Relaxed structures: CoFe

Films of CoFe with (110) faces were cut to different thicknesses. Each has the bulk's composition, and bare surfaces. The in-plane lattice was held at the bulk's, and all atoms relaxed.

The (110) surface of CoFe (Pm-3m), 6.0 Å film, spin-polarized, relaxed in PBE (GPAW):
6
Lattice="2.851 0 0 0 4.032 0 0 0 17.0185" pbc="T T F"
Fe 0 2.016 6.481
Co 1.426 0 6.582
Fe 0 0 8.509
Co 1.426 2.016 8.509
Co 1.426 0 10.436
Fe 0 2.016 10.538

The (110) surface of CoFe (Pm-3m), 8.0 Å film, spin-polarized, relaxed in PBE (GPAW):
8
Lattice="2.851 0 0 0 4.032 0 0 0 19.0278" pbc="T T F"
Fe 0 2.016 6.463
Co 1.426 0 6.595
Fe 0 0 8.499
Co 1.426 2.016 8.493
Co 1.426 0 10.534
Fe 0 2.016 10.529
Co 1.426 2.016 12.433
Fe 0 0 12.564

The (110) surface of CoFe (Pm-3m), 10.0 Å film, spin-polarized, relaxed in PBE (GPAW):
10
Lattice="2.851 0 0 0 4.032 0 0 0 21.037" pbc="T T F"
Fe 0 2.016 6.461
Co 1.426 0 6.597
Fe 0 0 8.491
Co 1.426 2.016 8.498
Co 1.426 0 10.519
Fe 0 2.016 10.519
Fe 0 0 12.546
Co 1.426 2.016 12.539
Co 1.426 0 14.441
Fe 0 2.016 14.576

The (110) surface of CoFe (Pm-3m), 12.1 Å film, spin-polarized, relaxed in PBE (GPAW):
12
Lattice="2.851 0 0 0 4.032 0 0 0 23.0463" pbc="T T F"
Fe 0 2.016 6.45
Co 1.426 0 6.595
Fe 0 0 8.488
Co 1.426 2.016 8.492
Co 1.426 0 10.52
Fe 0 2.016 10.512
Fe 0 0 12.534
Co 1.426 2.016 12.526
Co 1.426 0 14.554
Fe 0 2.016 14.559
Co 1.426 2.016 16.452
Fe 0 0 16.597
